Monoclinic WMoSSe3 from first principles

The starting structure is that of WSe2 (P6_3/mmc), with 1/2 of the W replaced by Mo and 1/4 of the Se replaced by S in one ordered arrangement.

Structure relaxed by r2SCAN+D3(BJ) in the program VASP. Also run on that structure: the hybrid HSE06+D3(BJ) (VASP). Relaxed separately: rev-vdW-DF2 (VASP).

Computing times, on virtual CPUs of a shared Intel Xeon server
Method | k-points | One run
r2SCAN+D3(BJ) (VASP) | 9×6×9 | not given
r2SCAN+D3(BJ) (GPAW) | 9×6×9 | 60 min on 8 CPUs
rev-vdW-DF2 (VASP) | 9×6×9 | not given
HSE06+D3(BJ) (VASP) | 5×3×5 | not given
One run is the wall time to compute the 12-atom cell from scratch, at fixed geometry with those k-points, plus any analysis of its bands, orbitals and charges, which differs between methods.

Spin-orbit coupling is left out of the properties listed below, though the crystal holds W. The formation energy's elemental references include the S8 molecule.

Band gap (eV): r2SCAN+D3(BJ) gives 0.95, HSE06+D3(BJ) gives 1.34, rev-vdW-DF2 gives 0.81
Formation energy (eV/atom): r2SCAN+D3(BJ) gives −0.767, rev-vdW-DF2 gives −0.713
Volume per atom (Å³): r2SCAN+D3(BJ) gives 19.90, rev-vdW-DF2 gives 19.94
Harmonic-mean hole mass (m_e): r2SCAN+D3(BJ) gives 0.89, rev-vdW-DF2 gives 1.00

In r2SCAN+D3(BJ) the gap is indirect; the valence edge is mainly Mo d and W d; the conduction edge is mainly Mo d and W d. The tight-binding model GFN1-xTB disagrees on the harmonic-mean hole mass, giving 1.49 m_e.

data_WMoSSe3
_symmetry_space_group_name_H-M 'C2/m'
_symmetry_Int_Tables_number 12
_cell_length_a 26.417
_cell_length_b 3.266
_cell_length_c 5.657
_cell_angle_alpha 90
_cell_angle_beta 101.94
_cell_angle_gamma 90
loop_
_atom_site_label
_atom_site_fract_x
_atom_site_fract_y
_atom_site_fract_z
S1 0.3145 0 0.6527
Se1 0.0627 0 0.727
Se2 0.8082 0 0.1485
Se3 0.5615 0 0.2267
Mo1 0.373 0 0.0414
W1 0.127 0 0.4541

Mo has 1 S at 2.41 and 5 Se at 2.52 to 2.53 Å; W has 2 S at 2.41 and 4 Se at 2.52 to 2.53 Å.